Relaxed structures: YRe2SiC

Shear strain was applied to YRe2SiC between [001] and [010]. The strain is the decrease of the right angle between them, in hundredths of a radian. Indices refer to the conventional cell of the ordered crystal (Cmcm). Only the atoms relaxed in the strained cells.

YRe2SiC (Cmcm), +1.5% shear strain between [001] and [010], relaxed in PBEsol (VASP):
{"group": "C2/m", "cell": {"a": 10.821, "b": 3.921, "c": 7.23, "beta": 90.86}, "sites": [["C", "2a", 0, 0, 0], ["C", "2c", 0, 0, 0.5], ["Re", "4i", 0.1731, 0, 0.5638], ["Re", "4i", 0.176, 0, 0.9399], ["Si", "4i", 0.2358, 0.5, 0.7445], ["Y", "4i", 0.0421, 0.5, 0.2502]]}

YRe2SiC (Cmcm), +3% shear strain between [001] and [010], relaxed in PBEsol (VASP):
{"group": "C2/m", "cell": {"a": 10.821, "b": 3.921, "c": 7.23, "beta": 91.72}, "sites": [["C", "2a", 0, 0, 0], ["C", "2c", 0, 0, 0.5], ["Re", "4i", 0.1725, 0, 0.5646], ["Re", "4i", 0.1766, 0, 0.9403], ["Si", "4i", 0.2361, 0.5, 0.7416], ["Y", "4i", 0.0418, 0.5, 0.2503]]}

YRe2SiC (Cmcm), +4.5% shear strain between [001] and [010], relaxed in PBEsol (VASP):
{"group": "C2/m", "cell": {"a": 10.823, "b": 3.921, "c": 7.231, "beta": 92.58}, "sites": [["C", "2a", 0, 0, 0], ["C", "2c", 0, 0, 0.5], ["Re", "4i", 0.1726, 0, 0.5643], ["Re", "4i", 0.1766, 0, 0.9399], ["Si", "4i", 0.2363, 0.5, 0.7405], ["Y", "4i", 0.0416, 0.5, 0.2502]]}
